Relaxed structures: PtPdNi2

In PtPdNi2, the spins of the Ni atoms were started parallel, alternating in sign from one plane of Ni to the next, or absent. Indices refer to the conventional cell of the ordered crystal (R-3m). The atoms, the lattice and the sizes of the moments relaxed in each state.

PtPdNi2 (R-3m), spins ferromagnetic, relaxed in PBEsol:
{"group": "R-3m", "cell": {"a": 2.65, "c": 50.815}, "sites": [["Ni", "6c", 0, 0, 0.1854], ["Ni", "6c", 0, 0, 0.4442], ["Pd", "6c", 0, 0, 0.0699], ["Pt", "6c", 0, 0, 0.3097]]}

PtPdNi2 (R-3m), spins ferromagnetic, relaxed in r2SCAN:
{"group": "R-3m", "cell": {"a": 2.666, "c": 51.353}, "sites": [["Ni", "6c", 0, 0, 0.1854], ["Ni", "6c", 0, 0, 0.4441], ["Pd", "6c", 0, 0, 0.0703], ["Pt", "6c", 0, 0, 0.3096]]}

PtPdNi2 (R-3m), no spin, relaxed in PBEsol:
{"group": "R-3m", "cell": {"a": 2.656, "c": 50.39}, "sites": [["Ni", "6c", 0, 0, 0.1852], ["Ni", "6c", 0, 0, 0.4447], ["Pd", "6c", 0, 0, 0.0703], ["Pt", "6c", 0, 0, 0.3096]]}

PtPdNi2 (R-3m), no spin, relaxed in r2SCAN:
{"group": "R-3m", "cell": {"a": 2.67, "c": 50.568}, "sites": [["Ni", "6c", 0, 0, 0.185], ["Ni", "6c", 0, 0, 0.4453], ["Pd", "6c", 0, 0, 0.071], ["Pt", "6c", 0, 0, 0.3093]]}
